Relaxed structures: LiBeSb

In LiBeSb, every Li atom was replaced by K, Ag or Au. Each began in the structure of LiBeSb, and the atoms and the lattice relaxed within its symmetry.

LiBeSb (P63mc), relaxed in PBEsol (VASP):
{"group": "P6_3mc", "cell": {"a": 4.139, "c": 6.701}, "sites": [["Be", "2b", "1/3", "2/3", 0.0059], ["Li", "2a", 0, 0, 0.1543], ["Sb", "2b", "1/3", "2/3", 0.3897]]}

LiBeSb (P63mc), relaxed in PBEsol+D3(BJ) (Quantum ESPRESSO):
{"group": "P6_3mc", "cell": {"a": 4.063, "c": 6.559}, "sites": [["Be", "2b", "1/3", "2/3", 0.0057], ["Li", "2a", 0, 0, 0.1546], ["Sb", "2b", "1/3", "2/3", 0.3897]]}

LiBeSb (P63mc), relaxed in LAK (VASP):
{"group": "P6_3mc", "cell": {"a": 4.194, "c": 6.874}, "sites": [["Be", "2b", "1/3", "2/3", 0.0131], ["Li", "2a", 0, 0, 0.1438], ["Sb", "2b", "1/3", "2/3", 0.3931]]}

KBeSb (P63/mmc), relaxed in LAK (VASP):
{"group": "P6_3/mmc", "cell": {"a": 4.26, "c": 10.85}, "sites": [["Be", "2d", "1/3", "2/3", 0.75], ["K", "2a", 0, 0, 0], ["Sb", "2c", "1/3", "2/3", 0.25]]}

AgBeSb (P63mc), relaxed in LAK (VASP):
{"group": "P6_3mc", "cell": {"a": 4.528, "c": 7.16}, "sites": [["Ag", "2a", 0, 0, 0.0552], ["Be", "2b", "1/3", "2/3", 0.0732], ["Sb", "2b", "1/3", "2/3", 0.4216]]}

AuBeSb (P63mc), relaxed in PBEsol+D3(BJ) (Quantum ESPRESSO):
{"group": "P6_3mc", "cell": {"a": 4.29, "c": 7.023}, "sites": [["Au", "2a", 0, 0, 0.0544], ["Be", "2b", "1/3", "2/3", 0.0785], ["Sb", "2b", "1/3", "2/3", 0.4171]]}

AuBeSb (P63mc), relaxed in LAK (VASP):
{"group": "P6_3mc", "cell": {"a": 4.443, "c": 7.438}, "sites": [["Au", "2a", 0, 0, 0.038], ["Be", "2b", "1/3", "2/3", 0.0884], ["Sb", "2b", "1/3", "2/3", 0.4236]]}
